In3TeIS (P3m1)

In3TeIS was derived from In3TeSeS (P3m1; itself made from InTe by substitution) by replacing Se by I.

PBEsol: plane-wave DFT (our DFT code), gave the structure
SevenNet-l3i5: machine-learned potential, relaxed for itself

Computing times, on virtual CPUs of a shared AMD EPYC server
Method | k-points | One run
PBEsol (our DFT code) | 10×10×4 | 43 s on 1 CPU
r2SCAN (our DFT code) | 10×10×4 | 68 s on 1 CPU
HSE06 (our DFT code) | 8×8×3 | 70 s on 4 CPUs
SevenNet-l3i5 | n/a | under 1 s on 1 CPU
One run is the wall time to compute the 6-atom cell from scratch, at fixed geometry with those k-points, plus any analysis of its bands, orbitals and charges, which differs between methods.

The formation energy's elemental references include the I2 molecule and the S8 molecule. The plasma energy is the unscreened one, from the bands' slopes on the Fermi surface, which was sampled on a fine grid of its own, and not on the k-mesh. It is not the plasmon's energy, which is shifted by transitions between bands. Among metals that have been measured, Drude fits to optical data mostly come within 10% of such values for simple and noble metals. They are up to about 40% lower for transition metals and their compounds, and lower still for strongly correlated ones. The mean over directions is a root mean square. The resistivity is only the part that phonons cause in a perfect, ordered crystal, by the Boltzmann equation with harmonic phonons and no thermal expansion. In tests, half of 74 compounds measured 1.1 to 2 times r2SCAN's value, or 1.2 to 2.1 times PBEsol's, in part from their defects. A quarter measured more, carbides often several times as much, and a few about a third less than was computed. With a mean free path under about 3 nm a real metal's resistivity begins to saturate. That is left out, and may be why PBEsol puts titanium's and vanadium's about 25% high. The mean over directions is the inverse of the mean conductivity, and is near a polycrystal's value.

The crystal is trigonal (P3m1). Its primitive cell in fractional coordinates:
a, b, c = 4.223, 4.223, 11.271 Å; α, β, γ = 90°, 90°, 120°
S 0.3333 0.6667 0.8195
I 0.6667 0.3333 0.1485
In 0 0 0.954
In 0.6667 0.3333 0.69
In 0.3333 0.6667 0.3534
Te 0 0 0.5348

Method | Formation energy (eV/atom) | Volume per atom (Å³) | Resistivity from phonons at 300 K (mean over directions), in μΩ cm | Drude plasma energy (mean over directions), in eV
PBEsol | −0.368 | 29.01 | 304 | 2.34
SevenNet-l3i5 | −0.389 | 31.45 | n/a | n/a

It has no band gap in PBEsol. It has none in HSE06 either. TM in the program VASP has no result, as its relaxation didn't settle in 14 steps.

At 0 K, PBEsol finds no imaginary vibration in a supercell of 192 atoms, though r2SCAN in our DFT code finds an imaginary vibration in a supercell of 192 atoms, which may only come from too few k-points.